Relaxed structures: IrPdNi2Si4

In IrPdNi2Si4, every Pd atom was replaced by Co, Ru or Pt. Each began in the structure of IrPdNi2Si4, and the atoms and the lattice relaxed within its symmetry.

IrCoNi2Si4 (Pm), held on the lattice of IrPdNi2Si4, relaxed in PBEsol (VASP):
{"group": "Pm", "cell": {"a": 5.257, "b": 3.401, "c": 5.897, "beta": 90.27}, "sites": [["Co", "1a", 0.0032, 0, 0.2007], ["Ir", "1b", 0.9965, 0.5, 0.8048], ["Ni", "1a", 0.5079, 0, 0.3003], ["Ni", "1b", 0.496, 0.5, 0.6961], ["Si", "1a", 0.1819, 0, 0.5637], ["Si", "1a", 0.6845, 0, 0.927], ["Si", "1b", 0.3077, 0.5, 0.0947], ["Si", "1b", 0.8224, 0.5, 0.4127]]}
